Relaxed structures: ScPtIn2

In ScPtIn2, one In atom in 16 was replaced by Ga or Ag. All runs used one cell of 32 atoms, in which the atoms and the lattice relaxed.

ScPtIn2 (Cmcm), relaxed in PBEsol:
{"group": "Cmcm", "cell": {"a": 4.238, "b": 10.084, "c": 7.567}, "sites": [["In", "8f", 0, 0.3645, 0.0473], ["Pt", "4c", 0, 0.2149, 0.75], ["Sc", "4c", 0, 0.0727, 0.25]]}

ScPtIn2 (Cmcm), relaxed in HSE06:
{"group": "Cmcm", "cell": {"a": 4.265, "b": 10.109, "c": 7.652}, "sites": [["In", "8f", 0, 0.363, 0.0478], ["Pt", "4c", 0, 0.2154, 0.75], ["Sc", "4c", 0, 0.0717, 0.25]]}

Ga substituting for In in ScPtIn2 (Cmcm), 1 in 16, relaxed in r2SCAN:
32
Lattice="-8.5694 0 0 4.2847 0.0238 7.5186 -4.2847 10.1346 0.0298" pbc="T T T"
In -8.564 3.681 0.362
In -4.29 3.681 0.362
Ga -10.712 8.683 0.402
In -6.427 8.752 0.363
Pt -8.635 8.034 1.824
Pt -4.219 8.034 1.824
Sc -4.3 0.742 1.875
Sc 0.015 0.742 1.875
Pt -6.427 2.881 1.877
Pt -2.142 2.941 1.899
Sc -6.427 5.78 1.864
Sc -2.142 5.843 1.868
In -4.297 3.713 3.423
In 0.012 3.713 3.423
In -6.427 8.751 3.386
In -2.142 8.788 3.435
In -6.427 1.389 4.143
In -2.142 1.376 4.113
In -8.543 6.502 4.102
In -4.312 6.502 4.102
Sc -2.142 4.334 5.643
Pt -2.142 7.231 5.645
Pt -4.271 2.161 5.658
Pt -0.014 2.161 5.658
Sc -6.427 4.378 5.651
Pt -6.427 7.339 5.726
Sc -8.509 9.397 5.781
Sc -4.345 9.397 5.781
In -2.142 1.298 7.19
In 2.142 1.413 7.186
In -4.28 6.448 7.167
In -0.005 6.448 7.167

Ga substituting for In in ScPtIn2 (Cmcm), 1 in 16, relaxed in PBEsol:
32
Lattice="-8.5274 0 0 4.2637 0.023 7.4443 -4.2637 10.0762 0.0287" pbc="T T T"
In -8.522 3.667 0.357
In -4.269 3.667 0.357
Ga -10.659 8.639 0.395
In -6.396 8.708 0.352
Sc -6.396 5.755 1.843
Pt -8.589 7.994 1.805
Pt -4.202 7.994 1.805
Sc -4.276 0.749 1.86
Sc 0.012 0.749 1.86
Pt -6.396 2.876 1.859
Pt -2.132 2.935 1.883
Sc -2.132 5.815 1.854
In -4.277 3.699 3.395
In 0.013 3.699 3.395
In -6.396 8.709 3.353
In -2.132 8.746 3.399
In -6.396 1.376 4.101
In -2.132 1.361 4.072
In -8.499 6.457 4.057
In -4.292 6.457 4.057
Pt -4.249 2.137 5.604
Pt -0.015 2.137 5.604
Sc -6.396 4.344 5.598
Sc -2.132 4.3 5.59
Pt -2.132 7.178 5.585
Pt -6.396 7.284 5.667
Sc -8.473 9.336 5.711
Sc -4.318 9.336 5.711
In -2.132 1.277 7.125
In 2.132 1.398 7.12
In -4.259 6.404 7.098
In -0.005 6.404 7.098

Ga substituting for In in ScPtIn2 (Cmcm), 1 in 16, relaxed in HSE06:
32
Lattice="-8.5686 0 0 4.2843 0.0233 7.5443 -4.2843 10.0986 0.0294" pbc="T T T"
In -8.564 3.662 0.365
In -4.289 3.662 0.365
Ga -10.711 8.646 0.404
In -6.426 8.715 0.369
Pt -8.63 7.999 1.834
Pt -4.223 7.999 1.834
Sc -4.3 0.736 1.882
Sc 0.016 0.736 1.882
Pt -6.426 2.873 1.885
Pt -2.142 2.927 1.903
Sc -6.426 5.757 1.869
Sc -2.142 5.818 1.876
In -4.295 3.691 3.432
In 0.011 3.691 3.432
In -6.426 8.715 3.398
In -2.142 8.748 3.44
In -2.142 1.381 4.13
In -8.544 6.483 4.121
In -4.309 6.483 4.121
In -6.426 1.391 4.158
Pt -4.271 2.154 5.677
Pt -0.013 2.154 5.677
Sc -2.142 4.322 5.665
Sc -6.426 4.362 5.669
Pt -2.142 7.21 5.666
Pt -6.426 7.31 5.743
Sc -8.514 9.368 5.791
Sc -4.339 9.368 5.791
In -2.142 1.307 7.212
In 2.142 1.414 7.206
In -4.28 6.433 7.191
In -0.004 6.433 7.191

Ag substituting for In in ScPtIn2 (Cmcm), 1 in 16, relaxed in r2SCAN:
32
Lattice="-7.4701 0 0 3.735 0.0062 8.4555 -3.735 10.3694 0.0076" pbc="T T T"
In -7.468 3.796 0.381
In -3.737 3.796 0.381
In -5.603 8.951 0.407
Ag -9.338 9.063 0.355
Sc -3.772 0.602 2.078
Sc 0.037 0.602 2.078
Pt -5.603 2.695 2.111
Pt -1.868 2.661 2.104
Sc -1.868 5.843 2.111
Sc -5.603 5.85 2.099
Pt -7.463 7.863 2.148
Pt -3.742 7.863 2.148
In -3.723 3.766 3.838
In -0.012 3.766 3.838
In -1.868 8.973 3.836
In -5.603 8.974 3.856
In -5.603 1.403 4.624
In -1.868 1.395 4.612
In -7.501 6.571 4.604
In -3.704 6.571 4.604
Pt -3.726 2.508 6.346
Pt -0.009 2.508 6.346
Sc -5.603 4.549 6.344
Pt -5.603 7.646 6.272
Sc -1.868 4.566 6.367
Pt -1.868 7.679 6.355
Sc -7.435 9.7 6.417
Sc -3.77 9.7 6.417
In -1.868 1.366 8.075
In 1.868 1.408 8.064
In -3.813 6.687 8.097
In 0.078 6.687 8.097

Ag substituting for In in ScPtIn2 (Cmcm), 1 in 16, relaxed in PBEsol:
32
Lattice="-7.3285 0 0 3.6642 0.0076 8.4419 -3.6642 10.3347 0.0093" pbc="T T T"
Ag -9.161 9.023 0.337
In -7.324 3.791 0.372
In -3.669 3.791 0.372
In -5.496 8.925 0.4
Sc -3.7 0.578 2.073
Sc 0.036 0.578 2.073
Pt -1.832 2.646 2.1
Pt -5.496 2.677 2.108
Sc -5.496 5.825 2.097
Sc -1.832 5.8 2.112
Pt -7.338 7.842 2.143
Pt -3.655 7.842 2.143
In -3.653 3.763 3.842
In -0.011 3.763 3.842
In -5.496 8.944 3.855
In -1.832 8.954 3.857
In -5.496 1.396 4.61
In -1.832 1.38 4.592
In -7.356 6.545 4.585
In -3.637 6.545 4.585
Pt -3.649 2.507 6.336
Pt -0.015 2.507 6.336
Sc -5.496 4.553 6.335
Pt -5.496 7.63 6.266
Pt -1.832 7.654 6.347
Sc -1.832 4.577 6.358
Sc -7.296 9.684 6.407
Sc -3.697 9.684 6.407
In -1.832 1.352 8.076
In 1.832 1.4 8.059
In -3.742 6.661 8.097
In 0.078 6.661 8.097

Ag substituting for In in ScPtIn2 (Cmcm), 1 in 16, relaxed in HSE06:
32
Lattice="-7.4068 0 0 3.7034 0.0055 8.5324 -3.7034 10.3571 0.0067" pbc="T T T"
Ag -9.259 9.045 0.341
In -7.406 3.785 0.374
In -3.704 3.785 0.374
In -5.555 8.933 0.402
Sc -3.74 0.6 2.097
Sc 0.037 0.6 2.097
Pt -5.555 2.7 2.13
Pt -1.852 2.658 2.121
Sc -5.555 5.848 2.115
Sc -1.852 5.836 2.134
Pt -7.4 7.861 2.17
Pt -3.71 7.861 2.17
In -3.69 3.756 3.88
In -0.014 3.756 3.88
In -5.555 8.951 3.906
In -1.852 8.956 3.888
In -1.852 1.396 4.644
In -7.438 6.568 4.632
In -3.673 6.568 4.632
In -5.555 1.41 4.657
Pt -5.555 7.618 6.327
Pt -3.693 2.504 6.401
Pt -0.01 2.504 6.401
Sc -5.555 4.547 6.399
Sc -1.852 4.567 6.426
Pt -1.852 7.658 6.413
Sc -7.372 9.683 6.472
Sc -3.739 9.683 6.472
In 1.852 1.411 8.143
In -1.852 1.375 8.156
In -3.785 6.69 8.185
In 0.082 6.69 8.185
